V2TaNbN4 (P3m1)

V2TaNbN4 was modelled from Ti2TaNbN4 (P3m1; itself made from NbN by substitution) by replacing Ti by V.

r2SCAN: meta-GGA DFT (our DFT code), gave the structure
HSE06: hybrid DFT (our DFT code), at the r2SCAN geometry
PBEsol: plane-wave DFT (our DFT code), relaxed for itself
SevenNet-l3i5: machine-learned potential, relaxed for itself

Computing times, on virtual CPUs of a shared AMD EPYC server
Method | k-points | One run
r2SCAN (our DFT code) | 13×13×3 | 41 s on 1 CPU
r2SCAN (GPAW) | 13×13×3 | not given
PBEsol (our DFT code) | 13×13×3 | 30 s on 1 CPU
v2-sregTM (VASP) | 13×13×3 | not given
rSCAN (VASP) | 13×13×3 | not given
HSE06 (our DFT code) | 11×11×3 | 52 s on 4 CPUs
SevenNet-l3i5 | n/a | under 1 s on 1 CPU
One run is the wall time to compute the 8-atom cell from scratch, at fixed geometry with those k-points, plus any analysis of its bands, orbitals and charges, which differs between methods.

HSE06 tends to make a metal's bands too wide and its moments too large, so a GGA is often nearer to measurement. The density of states is a broadened average over interpolated bands, and can be 20% or more from the value at the Fermi level itself.

The crystal is trigonal (P3m1). Its primitive cell in extended XYZ format, in Å:
8
Lattice="3.3075 0 0 -1.6537 2.8644 0 0 0 9.9197" pbc="T T T"
N 0 1.91 1.663
N 1.654 0.955 4.904
N 0 1.91 7.081
N 1.654 0.955 9.082
V 0 1.91 5.102
V 1.654 0.955 6.941
Nb 1.654 0.955 2.861
Ta 0 1.91 9.684

Formation energy (eV/atom): r2SCAN gives −1.049, PBEsol gives −1.013, SevenNet-l3i5 gives −0.889
Volume per atom (Å³): r2SCAN gives 11.75, PBEsol gives 11.53, SevenNet-l3i5 gives 11.88
Bulk modulus (GPa): PBEsol gives 245, SevenNet-l3i5 gives 206
Density of states at E_F (states/eV per atom): r2SCAN gives 0.57, HSE06 gives 0.43, PBEsol gives 0.55
Highest phonon at Γ (cm⁻¹): PBEsol gives 693, SevenNet-l3i5 gives 628

It has no band gap in r2SCAN. It has none in HSE06 either.

At 0 K, PBEsol finds an imaginary vibration in a supercell of 400 atoms, which may only come from too few k-points.